Relaxed structures: CdIn2Se4

In CdIn2Se4, a fraction x of the In atoms was replaced by Ga. Every composition used one cell of 7 atoms with 2 of these sites, and the atoms and the lattice relaxed.

CdIn2Se4 (P-42m), relaxed in WC (GPAW):
{"group": "P-42m", "cell": {"a": 5.774, "c": 5.9}, "sites": [["Cd", "1a", 0, 0, 0], ["In", "2f", 0, 0.5, 0.5], ["Se", "4n", 0.2773, 0.2773, 0.228]]}

CdInGaSe4 (P222), relaxed in WC (GPAW):
{"group": "P222", "cell": {"a": 5.486, "b": 5.774, "c": 5.919}, "sites": [["Cd", "1a", 0, 0, 0], ["Ga", "1f", 0.5, 0, 0.5], ["In", "1g", 0, 0.5, 0.5], ["Se", "4u", 0.2919, 0.2631, 0.2406]]}

CdGa2Se4 (P-42m), relaxed in PBEsol (VASP):
{"group": "P-42m", "cell": {"a": 5.479, "c": 5.905}, "sites": [["Cd", "1a", 0, 0, 0], ["Ga", "2f", 0, 0.5, 0.5], ["Se", "4n", 0.2777, 0.2777, 0.2523]]}

CdGa2Se4 (P-42m), relaxed in WC (GPAW):
{"group": "P-42m", "cell": {"a": 5.491, "c": 5.889}, "sites": [["Cd", "1a", 0, 0, 0], ["Ga", "2f", 0, 0.5, 0.5], ["Se", "4n", 0.2779, 0.2779, 0.2499]]}
